Computed properties of TiNbNi2Zn2 (P-3m1)

The starting structure is a calculated one from the Alexandria database (agm004742972).

Method
We optimised the atoms and lattice with plane-wave r2SCAN in our DFT code, keeping the symmetry. For comparison we relaxed it with the hybrid HSE06 (our DFT code).

Computing times, on virtual CPUs of a shared Intel Xeon server
Method | k-points | One run
r2SCAN (our DFT code) | 10×10×7 | 79 s on 1 CPU
MS0 (VASP) | 10×10×7 | not given
r2SCAN+rVV10 (our DFT code) | 10×10×7 | 49 s on 1 CPU
HSE06 (our DFT code) | 8×8×6 | 74 s on 4 CPUs
HSEsol+SOC (our DFT code) | 8×8×6 | 3.4 min on 16 CPUs
One run is the wall time to compute the 6-atom cell from scratch, at fixed geometry with those k-points, plus any analysis of its bands, orbitals and charges, which differs between methods.

The properties listed below are for a state with no moment on Ni. The plasma energy is the unscreened one, from the bands' slopes on the Fermi surface, which was sampled on a fine grid of its own, and not on the k-mesh. It is not the plasmon's energy, which is shifted by transitions between bands. Among metals that have been measured, Drude fits to optical data mostly come within 10% of such values for simple and noble metals. They are up to about 40% lower for transition metals and their compounds, and lower still for strongly correlated ones. The mean over directions is a root mean square, and can be far from the value in any one direction: here the values in the basal plane and along c differ by a factor of up to 1.7. The resistivity is only the part that phonons cause in a perfect, ordered crystal, by the Boltzmann equation with harmonic phonons and no thermal expansion. In tests, half of 74 compounds measured 1.1 to 2 times r2SCAN's value, or 1.2 to 2.1 times PBEsol's, in part from their defects. A quarter measured more, carbides often several times as much, and a few about a third less than was computed. The mean over directions is the inverse of the mean conductivity, and is near a polycrystal's value. HSE06 tends to make a metal's bands too wide and its moments too large, so a GGA is often nearer to measurement.

Structure
data_TiNbNi2Zn2
_symmetry_space_group_name_H-M 'P-3m1'
_symmetry_Int_Tables_number 164
_cell_length_a 4.254
_cell_length_b 4.254
_cell_length_c 5.114
_cell_angle_alpha 90
_cell_angle_beta 90
_cell_angle_gamma 120
loop_
_atom_site_label
_atom_site_fract_x
_atom_site_fract_y
_atom_site_fract_z
Ti1 0 0 0
Ni1 0.3333 0.6667 0.2541
Zn1 0.6667 0.3333 0.242
Nb1 0 0 0.5

Properties
Property | r2SCAN | HSE06
Formation energy (eV/atom) | −0.288 | −0.245
Volume per atom (Å³) | 13.36 | 13.47
Resistivity from phonons at 300 K (mean over directions), in μΩ cm | 19.0 | n/a
Drude plasma energy (mean over directions), in eV | 4.32 | n/a

It has no band gap in r2SCAN, and the states at the Fermi level are mainly Nb d, Ni d and Ti d. It has none in HSE06 or HSEsol+SOC either.

Stability
At 0 K, r2SCAN finds no imaginary vibration in a supercell of 192 atoms, though the machine-learned potential SevenNet-0 finds a vibration that is very soft or unstable.